Relaxed structures: Ti2Ta5

In Ti2Ta5, every Ti atom was replaced by Zr or Hf. Each began in the structure of Ti2Ta5, and the atoms and the lattice relaxed within its symmetry.

Ti2Ta5 (I4/mmm), relaxed in GAM (VASP):
{"group": "I4/mmm", "cell": {"a": 3.314, "c": 23.023}, "sites": [["Ta", "2a", 0, 0, 0], ["Ta", "4e", 0, 0, 0.1443], ["Ta", "4e", 0, 0, 0.4273], ["Ti", "4e", 0, 0, 0.2861]]}

Zr2Ta5 (I4/mmm), relaxed in GAM (VASP):
{"group": "I4/mmm", "cell": {"a": 3.346, "c": 24.752}, "sites": [["Ta", "2a", 0, 0, 0], ["Ta", "4e", 0, 0, 0.1308], ["Ta", "4e", 0, 0, 0.4329], ["Zr", "4e", 0, 0, 0.2935]]}

Hf2Ta5 (I4/mmm), relaxed in GAM (VASP):
{"group": "I4/mmm", "cell": {"a": 3.346, "c": 24.498}, "sites": [["Hf", "4e", 0, 0, 0.293], ["Ta", "2a", 0, 0, 0], ["Ta", "4e", 0, 0, 0.1322], ["Ta", "4e", 0, 0, 0.4323]]}

Zr2Ta5 (I4/mmm), held on the lattice of Ti2Ta5, relaxed in r2SCAN (VASP):
{"group": "I4/mmm", "cell": {"a": 3.314, "c": 22.77}, "sites": [["Ta", "2a", 0, 0, 0], ["Ta", "4e", 0, 0, 0.1346], ["Ta", "4e", 0, 0, 0.431], ["Zr", "4e", 0, 0, 0.2906]]}

Zr2Ta5 (I4/mmm), held on the lattice of Ti2Ta5, relaxed in PBEsol (VASP):
{"group": "I4/mmm", "cell": {"a": 3.276, "c": 22.618}, "sites": [["Ta", "2a", 0, 0, 0], ["Ta", "4e", 0, 0, 0.1357], ["Ta", "4e", 0, 0, 0.4307], ["Zr", "4e", 0, 0, 0.29]]}

Zr2Ta5 (I4/mmm), held on the lattice of Ti2Ta5, relaxed in GAM (VASP):
{"group": "I4/mmm", "cell": {"a": 3.314, "c": 23.023}, "sites": [["Ta", "2a", 0, 0, 0], ["Ta", "4e", 0, 0, 0.1344], ["Ta", "4e", 0, 0, 0.4314], ["Zr", "4e", 0, 0, 0.2908]]}
